Relaxed structures: PbCl2

In PbCl2, one Pb atom in 8 was replaced by Ga or Tl. All runs used one cell of 24 atoms, in which the atoms and the lattice relaxed.

Ga substituting for Pb in PbCl2 (Pnma), 1 in 8, spin-polarized, relaxed in r2SCAN:
24
Lattice="-7.7751 4.4757 -0.0489 7.7751 4.4757 0.0489 -0.0692 -4.4757 -9.1729" pbc="T T T"
Cl 1.075 -0.988 -8.536
Cl 1.075 3.225 -8.536
Pb -1.862 -1.021 -8.246
Pb -1.862 3.258 -8.246
Cl -4.131 1.119 -7.733
Cl 3.724 1.119 -7.617
Cl -0.41 1.119 -6.181
Cl -0.251 5.595 -6.174
Pb 1.81 -1.123 -5.426
Pb 1.81 3.361 -5.426
Cl 4.831 3.347 -5.277
Cl -2.944 3.367 -5.326
Cl -5.206 1.119 -3.963
Pb -1.974 1.119 -3.753
Cl 2.677 1.119 -3.79
Pb -1.833 5.595 -3.834
Cl -0.04 -1.061 -3.272
Cl -0.04 3.299 -3.272
Cl -3.738 3.015 -1.407
Cl 4.037 3.698 -1.359
Cl -1.332 5.595 -0.816
Pb 1.951 1.119 -0.706
Cl -0.974 1.119 -0.644
Ga 2.777 5.595 -0.534

Ga substituting for Pb in PbCl2 (Pnma), 1 in 8, spin-polarized, relaxed in PBEsol:
24
Lattice="-7.6496 4.3889 -0.0881 7.6496 4.3889 0.0881 -0.1152 -4.3889 -9.0406" pbc="T T T"
Cl 1.058 -0.877 -8.473
Cl 1.058 3.072 -8.473
Pb -1.928 -1.011 -8.132
Pb -1.928 3.205 -8.132
Cl -4.112 1.097 -7.619
Cl 3.672 1.097 -7.457
Cl -0.4 1.097 -6.066
Cl -0.256 5.486 -6.129
Pb 1.719 -1.109 -5.369
Pb 1.719 3.304 -5.369
Cl -2.931 3.282 -5.267
Cl 4.719 3.302 -5.179
Cl -5.166 1.097 -3.865
Pb -1.86 5.486 -3.753
Cl 2.614 1.097 -3.713
Pb -2.016 1.097 -3.626
Cl -0.072 -1.049 -3.212
Cl -0.072 3.243 -3.212
Cl -3.636 3.021 -1.415
Cl 4.014 3.563 -1.327
Pb 2.002 1.097 -0.761
Cl -1.284 5.486 -0.829
Cl -0.908 1.097 -0.643
Ga 2.609 5.486 -0.467

Tl substituting for Pb in PbCl2 (Pnma), 1 in 8, spin-polarized, relaxed in r2SCAN:
24
Lattice="-7.7016 4.5507 -0.1784 7.7016 4.5507 0.1784 -0.2167 -4.5507 -9.1192" pbc="T T T"
Pb -2.215 -1.125 -8.368
Cl 0.906 -1.118 -8.413
Pb -2.215 3.4 -8.368
Cl 0.906 3.394 -8.413
Cl -4.199 1.138 -7.748
Cl 3.548 1.138 -7.575
Cl -0.221 1.138 -5.996
Cl -0.236 5.688 -6.006
Pb 1.675 -1.132 -5.346
Cl -2.912 3.392 -5.337
Pb 1.675 3.408 -5.346
Cl 4.789 3.434 -5.158
Cl 2.603 1.138 -3.794
Pb -1.967 5.688 -3.753
Pb -1.951 1.138 -3.741
Cl 2.533 5.688 -3.617
Cl -0.073 -1.104 -3.173
Cl -0.073 3.379 -3.173
Cl -3.633 3.484 -1.567
Cl 4.068 3.342 -1.389
Pb 2.081 1.138 -0.77
Cl -1.003 5.688 -0.754
Cl -1.056 1.138 -0.724
Tl 2.072 5.688 -0.724

Tl substituting for Pb in PbCl2 (Pnma), 1 in 8, spin-polarized, relaxed in PBEsol:
24
Lattice="-7.5729 4.4837 -0.2059 7.5729 4.4837 0.2059 -0.2476 -4.4837 -9.0335" pbc="T T T"
Pb -2.2 -1.109 -8.261
Cl 0.858 -1.105 -8.31
Cl 0.858 3.347 -8.31
Pb -2.2 3.35 -8.261
Cl -4.151 1.121 -7.682
Cl 3.468 1.121 -7.468
Cl -0.258 5.605 -5.962
Cl -0.245 1.121 -5.949
Pb 1.625 -1.116 -5.325
Cl -2.891 3.341 -5.309
Pb 1.625 3.358 -5.325
Cl 4.682 3.385 -5.103
Pb -1.955 1.121 -3.68
Cl 2.531 1.121 -3.736
Pb -1.963 5.605 -3.686
Cl 2.466 5.605 -3.581
Cl -0.106 -1.094 -3.147
Cl -0.106 3.336 -3.147
Cl -3.563 3.426 -1.579
Cl 4.009 3.299 -1.373
Pb 2.046 1.121 -0.773
Cl -0.966 5.605 -0.764
Cl -1.022 1.121 -0.733
Tl 2.058 5.605 -0.731
